Relaxed structures: Nb2NiSi2

In Nb2NiSi2, a fraction x of the Nb atoms was replaced by Ta. Every composition used one cell of 10 atoms with 4 of these sites, and the atoms and the lattice relaxed.

Nb2NiSi2 (C2/m), relaxed in r2SCAN (our DFT code):
{"group": "C2/m", "cell": {"a": 8.541, "b": 5.038, "c": 3.627, "beta": 115.12}, "sites": [["Nb", "4i", 0.2001, 0.5, 0.7], ["Ni", "2c", 0, 0, 0.5], ["Si", "4g", 0, 0.2639, 0]]}

Nb2NiSi2 (C2/m), relaxed in PBEsol (our DFT code):
{"group": "C2/m", "cell": {"a": 8.494, "b": 5.032, "c": 3.611, "beta": 115.15}, "sites": [["Nb", "4i", 0.2004, 0.5, 0.7002], ["Ni", "2c", 0, 0, 0.5], ["Si", "4g", 0, 0.2647, 0]]}

Nb2NiSi2 (C2/m), relaxed in BEEF-vdW (VASP):
{"group": "C2/m", "cell": {"a": 8.562, "b": 5.078, "c": 3.648, "beta": 115.22}, "sites": [["Nb", "4i", 0.2005, 0.5, 0.7004], ["Ni", "2c", 0, 0, 0.5], ["Si", "4g", 0, 0.2661, 0]]}

Nb2NiSi2 (C2/m), relaxed in r2SCAN+rVV10 (our DFT code):
{"group": "C2/m", "cell": {"a": 8.526, "b": 5.028, "c": 3.62, "beta": 115.11}, "sites": [["Nb", "4i", 0.2003, 0.5, 0.7001], ["Ni", "2c", 0, 0, 0.5], ["Si", "4g", 0, 0.264, 0]]}

Nb2NiSi2 (C2/m), relaxed in HSE06 (our DFT code):
{"group": "C2/m", "cell": {"a": 8.514, "b": 5.029, "c": 3.614, "beta": 115.09}, "sites": [["Nb", "4i", 0.1999, 0.5, 0.6996], ["Ni", "2c", 0, 0, 0.5], ["Si", "4g", 0, 0.2638, 0]]}

TaNb3Ni2Si4 (Cm), relaxed in PBEsol (our DFT code):
{"group": "Cm", "cell": {"a": 8.484, "b": 5.027, "c": 7.222, "beta": 115.2}, "sites": [["Nb", "2a", 0.2004, 0.5, 0.3495], ["Nb", "2a", 0.2005, 0.5, 0.8512], ["Nb", "2a", 0.2996, 0, 0.6494], ["Ni", "2a", 0.0002, 0, 0.2498], ["Ni", "2a", 0.0004, 0, 0.7505], ["Si", "4b", 0.0003, 0.2647, 0.5002], ["Si", "4b", 0.4996, 0.2352, 0.9998], ["Ta", "2a", 0.2992, 0, 0.1497]]}

TaNb3Ni2Si4 (Cm), relaxed in BEEF-vdW (VASP):
{"group": "Cm", "cell": {"a": 8.553, "b": 5.074, "c": 7.296, "beta": 115.25}, "sites": [["Nb", "2a", 0.2006, 0.5, 0.3495], ["Nb", "2a", 0.2006, 0.5, 0.8512], ["Nb", "2a", 0.2994, 0, 0.6494], ["Ni", "2a", 0.0001, 0, 0.2498], ["Ni", "2a", 0.0003, 0, 0.7504], ["Si", "4b", 0.0003, 0.266, 0.5002], ["Si", "4b", 0.4996, 0.2339, 0.9998], ["Ta", "2a", 0.2991, 0, 0.1497]]}

TaNb3Ni2Si4 (Cm), relaxed in r2SCAN+rVV10 (our DFT code):
{"group": "Cm", "cell": {"a": 8.511, "b": 5.023, "c": 7.235, "beta": 115.16}, "sites": [["Nb", "2a", 0.2002, 0.5, 0.3494], ["Nb", "2a", 0.2004, 0.5, 0.8512], ["Nb", "2a", 0.2996, 0, 0.6496], ["Ni", "2a", 0.0001, 0, 0.2497], ["Ni", "2a", 0.0006, 0, 0.7506], ["Si", "4b", 0.0001, 0.264, 0.5], ["Si", "4b", 0.4997, 0.2359, 0.9999], ["Ta", "2a", 0.2994, 0, 0.1498]]}

TaNbNiSi2 (Cm), relaxed in r2SCAN (our DFT code):
{"group": "Cm", "cell": {"a": 8.511, "b": 5.028, "c": 3.623, "beta": 115.18}, "sites": [["Nb", "2a", 0.2997, 0, 0.2999], ["Ni", "2a", 0.4994, 0.5, 0.4994], ["Si", "4b", 0.0002, 0.2641, 0.0002], ["Ta", "2a", 0.2005, 0.5, 0.7003]]}

TaNbNiSi2 (Cm), relaxed in PBEsol (our DFT code):
{"group": "Cm", "cell": {"a": 8.472, "b": 5.023, "c": 3.61, "beta": 115.21}, "sites": [["Nb", "2a", 0.2995, 0, 0.2997], ["Ni", "2a", 0.4995, 0.5, 0.4995], ["Si", "4b", 0.0001, 0.2648, 0.0001], ["Ta", "2a", 0.2007, 0.5, 0.7005]]}

TaNbNiSi2 (Cm), relaxed in BEEF-vdW (VASP):
{"group": "Cm", "cell": {"a": 8.541, "b": 5.069, "c": 3.648, "beta": 115.27}, "sites": [["Nb", "2a", 0.2993, 0, 0.2995], ["Ni", "2a", 0.4996, 0.5, 0.4996], ["Si", "4b", 0.0001, 0.2661, 0.0001], ["Ta", "2a", 0.2008, 0.5, 0.7007]]}

TaNbNiSi2 (Cm), relaxed in r2SCAN+rVV10 (our DFT code):
{"group": "Cm", "cell": {"a": 8.495, "b": 5.017, "c": 3.615, "beta": 115.17}, "sites": [["Nb", "2a", 0.2996, 0, 0.2998], ["Ni", "2a", 0.4994, 0.5, 0.4994], ["Si", "4b", 0.0002, 0.2642, 0.0002], ["Ta", "2a", 0.2007, 0.5, 0.7005]]}

TaNbNiSi2 (Cm), relaxed in HSE06 (our DFT code):
{"group": "Cm", "cell": {"a": 8.497, "b": 5.022, "c": 3.613, "beta": 115.14}, "sites": [["Nb", "2a", 0.2999, 0, 0.3001], ["Ni", "2a", 0.4996, 0.5, 0.4996], ["Si", "4b", 0.0001, 0.2639, 0.0001], ["Ta", "2a", 0.2003, 0.5, 0.7001]]}

Ta3NbNi2Si4 (Cm), relaxed in PBEsol (our DFT code):
{"group": "Cm", "cell": {"a": 8.463, "b": 5.018, "c": 7.219, "beta": 115.26}, "sites": [["Nb", "2a", 0.2004, 0.5, 0.8506], ["Ni", "2a", 0.0002, 0, 0.2504], ["Ni", "2a", 0.0002, 0, 0.7498], ["Si", "4b", 0.0003, 0.2649, 0.5002], ["Si", "4b", 0.4995, 0.2353, 0.9997], ["Ta", "2a", 0.2008, 0.5, 0.3502], ["Ta", "2a", 0.2993, 0, 0.6487], ["Ta", "2a", 0.2993, 0, 0.1504]]}

Ta3NbNi2Si4 (Cm), relaxed in BEEF-vdW (VASP):
{"group": "Cm", "cell": {"a": 8.532, "b": 5.064, "c": 7.295, "beta": 115.32}, "sites": [["Nb", "2a", 0.2006, 0.5, 0.8506], ["Ni", "2a", 0, 0, 0.2503], ["Ni", "2a", 0.0003, 0, 0.7499], ["Si", "4b", 0.0004, 0.2661, 0.5002], ["Si", "4b", 0.4995, 0.234, 0.9997], ["Ta", "2a", 0.2009, 0.5, 0.3503], ["Ta", "2a", 0.2992, 0, 0.6486], ["Ta", "2a", 0.2992, 0, 0.1504]]}

Ta3NbNi2Si4 (Cm), relaxed in r2SCAN+rVV10 (our DFT code):
{"group": "Cm", "cell": {"a": 8.482, "b": 5.011, "c": 7.226, "beta": 115.22}, "sites": [["Nb", "2a", 0.2004, 0.5, 0.8505], ["Ni", "2a", 0.0002, 0, 0.7498], ["Ni", "2a", 0.0003, 0, 0.2505], ["Si", "4b", 0.0002, 0.2643, 0.5001], ["Si", "4b", 0.4997, 0.2358, 0.9999], ["Ta", "2a", 0.2007, 0.5, 0.3502], ["Ta", "2a", 0.2993, 0, 0.6487], ["Ta", "2a", 0.2994, 0, 0.1505]]}

Ta2NiSi2 (C2/m), relaxed in r2SCAN (our DFT code):
{"group": "C2/m", "cell": {"a": 8.483, "b": 5.015, "c": 3.62, "beta": 115.25}, "sites": [["Ni", "2c", 0, 0, 0.5], ["Si", "4g", 0, 0.2642, 0], ["Ta", "4i", 0.2004, 0.5, 0.7002]]}

Ta2NiSi2 (C2/m), relaxed in PBEsol (our DFT code):
{"group": "C2/m", "cell": {"a": 8.452, "b": 5.014, "c": 3.609, "beta": 115.27}, "sites": [["Ni", "2c", 0, 0, 0.5], ["Si", "4g", 0, 0.2648, 0], ["Ta", "4i", 0.2007, 0.5, 0.7005]]}

Ta2NiSi2 (C2/m), relaxed in BEEF-vdW (VASP):
{"group": "C2/m", "cell": {"a": 8.521, "b": 5.06, "c": 3.647, "beta": 115.33}, "sites": [["Ni", "2c", 0, 0, 0.5], ["Si", "4g", 0, 0.266, 0], ["Ta", "4i", 0.2008, 0.5, 0.7006]]}

Ta2NiSi2 (C2/m), relaxed in r2SCAN+rVV10 (our DFT code):
{"group": "C2/m", "cell": {"a": 8.466, "b": 5.005, "c": 3.611, "beta": 115.23}, "sites": [["Ni", "2c", 0, 0, 0.5], ["Si", "4g", 0, 0.2643, 0], ["Ta", "4i", 0.2007, 0.5, 0.7005]]}
